Relaxed structures: NbMo3S7Se

One point defect at a time was put into NbMo3S7Se: S vacancy (site 3 of 7); S-on-Mo antisite (site 1 of 3); Nb-on-Mo antisite (site 2 of 3). The perfect cell has 36 atoms. Its lattice was held, and the atoms relaxed.

NbMo3S7Se (P3m1), relaxed in PBE+D3(BJ) (VASP):
{"group": "P3m1", "cell": {"a": 3.202, "c": 24.093}, "sites": [["Mo", "1a", 0, 0, 0.6243], ["Mo", "1b", "1/3", "2/3", 0.3759], ["Mo", "1b", "1/3", "2/3", 0.8701], ["Nb", "1a", 0, 0, 0.1271], ["S", "1a", 0, 0, 0.3117], ["S", "1a", 0, 0, 0.44], ["S", "1a", 0, 0, 0.8068], ["S", "1b", "1/3", "2/3", 0.0607], ["S", "1b", "1/3", "2/3", 0.1934], ["S", "1b", "1/3", "2/3", 0.5601], ["S", "1b", "1/3", "2/3", 0.6884], ["Se", "1a", 0, 0, 0.9415]]}

A neutral S vacancy (site 3 of 7) in NbMo3S7Se (P3m1), 36-atom cell, relaxed in PBE+D3(BJ) (VASP):
{"group": "P31m", "cell": {"a": 5.546, "c": 24.093}, "sites": [["Mo", "1a", 0, 0, 0.3763], ["Mo", "2b", "1/3", "2/3", 0.3762], ["Mo", "3c", 0, 0.3333, 0.13], ["Mo", "3c", 0, 0.3369, 0.6239], ["Nb", "1a", 0, 0, 0.8728], ["Nb", "2b", "1/3", "2/3", 0.8726], ["S", "1a", 0, 0, 0.1933], ["S", "1a", 0, 0, 0.6849], ["S", "2b", "1/3", "2/3", 0.1933], ["S", "2b", "1/3", "2/3", 0.5598], ["S", "2b", "1/3", "2/3", 0.6887], ["S", "3c", 0, 0.3329, 0.8063], ["S", "3c", 0, 0.3332, 0.4405], ["S", "3c", 0, 0.3333, 0.3121], ["S", "3c", 0, 0.3335, 0.9391], ["Se", "1a", 0, 0, 0.0586], ["Se", "2b", "1/3", "2/3", 0.0586]]}

A neutral S-on-Mo antisite (site 1 of 3) in NbMo3S7Se (P3m1), 36-atom cell, relaxed in PBE+D3(BJ) (VASP):
{"group": "P31m", "cell": {"a": 5.546, "c": 24.093}, "sites": [["Mo", "1a", 0, 0, 0.1302], ["Mo", "2b", "1/3", "2/3", 0.1301], ["Mo", "2b", "1/3", "2/3", 0.6163], ["Mo", "3c", 0, 0.6666, 0.3756], ["Nb", "3c", 0, 0.6667, 0.8733], ["S", "1a", 0, 0, 0.3114], ["S", "1a", 0, 0, 0.4395], ["S", "1a", 0, 0, 0.6519], ["S", "1a", 0, 0, 0.8066], ["S", "1a", 0, 0, 0.9395], ["S", "2b", "1/3", "2/3", 0.3114], ["S", "2b", "1/3", "2/3", 0.4399], ["S", "2b", "1/3", "2/3", 0.807], ["S", "2b", "1/3", "2/3", 0.9396], ["S", "3c", 0, 0.651, 0.6874], ["S", "3c", 0, 0.6566, 0.5556], ["S", "3c", 0, 0.6666, 0.1934], ["Se", "3c", 0, 0.6667, 0.0588]]}

A neutral Nb-on-Mo antisite (site 2 of 3) in NbMo3S7Se (P3m1), 36-atom cell, relaxed in PBE+D3(BJ) (VASP):
{"group": "P31m", "cell": {"a": 5.546, "c": 24.093}, "sites": [["Mo", "2b", "1/3", "2/3", 0.3762], ["Mo", "3c", 0, 0.3333, 0.623], ["Mo", "3c", 0, 0.3333, 0.1308], ["Nb", "1a", 0, 0, 0.3762], ["Nb", "1a", 0, 0, 0.8727], ["Nb", "2b", "1/3", "2/3", 0.8727], ["S", "1a", 0, 0, 0.194], ["S", "1a", 0, 0, 0.5589], ["S", "1a", 0, 0, 0.6872], ["S", "2b", "1/3", "2/3", 0.194], ["S", "2b", "1/3", "2/3", 0.5589], ["S", "2b", "1/3", "2/3", 0.6872], ["S", "3c", 0, 0.3333, 0.8063], ["S", "3c", 0, 0.3333, 0.9392], ["S", "3c", 0, 0.3398, 0.4408], ["S", "3c", 0, 0.3398, 0.3116], ["Se", "1a", 0, 0, 0.0594], ["Se", "2b", "1/3", "2/3", 0.0594]]}
